Relaxed structures: Ga3P2As

The amount of Zn in Ga3P2As was varied, by putting it in place of one Ga atom (site 2 of 3) in cells of 24 and 12 atoms. In each cell the atoms and the lattice relaxed.

Ga3P2As (Cmc21), relaxed in PBEsol (VASP):
{"group": "Cmc2_1", "cell": {"a": 3.885, "b": 20.171, "c": 6.397}, "sites": [["As", "4a", 0, 0.0561, 0.1268], ["Ga", "4a", 0, 0.0589, 0.508], ["Ga", "4a", 0, 0.2773, 0.9968], ["Ga", "4a", 0, 0.3853, 0.4952], ["P", "4a", 0, 0.2762, 0.6248], ["P", "4a", 0, 0.3865, 0.1264]]}

Zn substituting for Ga (site 2 of 3) in Ga3P2As (Cmc21), 8.33% Zn, relaxed in PBEsol (VASP):
24
Lattice="-3.858 -0.0006 6.4107 -3.8577 -0.0012 -6.4105 -1.9313 -10.0895 -0.0004" pbc="T T T"
As -5.788 -8.969 -4.004
P -3.862 -5.587 -4.015
Ga -3.861 -1.217 -3.254
Ga -3.834 -7.777 -3.179
Ga -5.778 -4.474 -3.192
P -7.724 -7.799 -0.82
P -3.851 -7.796 -0.817
P -5.788 -4.503 -0.809
P -1.931 -4.5 -0.811
As -3.86 -1.133 -0.809
Ga -5.787 -8.895 -0.038
Ga -1.93 -8.928 -0.034
Ga -7.719 -5.598 0.015
Ga -3.857 -5.593 0.02
Ga -5.818 -2.313 0.065
Ga -1.902 -2.311 0.064
As -5.782 -8.995 2.389
P -3.855 -5.566 2.4
P -5.778 -2.287 2.403
P -1.943 -2.285 2.402
Zn -3.861 -1.206 3.147
Ga -3.879 -7.763 3.229
Ga -5.798 -4.477 3.215
As -3.861 -1.123 5.558

Zn substituting for Ga (site 2 of 3) in Ga3P2As (Cmc21), 16.7% Zn, relaxed in PBEsol (VASP):
12
Lattice="3.8562 0 0 0 0.0063 6.4141 1.9281 -10.0572 -0.0101" pbc="T T T"
Ga 3.856 -5.568 0.008
Ga 1.928 -2.289 0.074
As 1.928 -8.963 2.399
P 3.856 -5.555 2.388
P 1.928 -2.269 2.4
Ga 3.856 -7.753 3.225
Ga 1.928 -4.452 3.208
Zn 3.856 -1.223 3.156
P 3.856 -7.768 5.588
P 1.928 -4.473 5.593
As 3.856 -1.115 5.569
Ga 1.928 -8.875 6.381
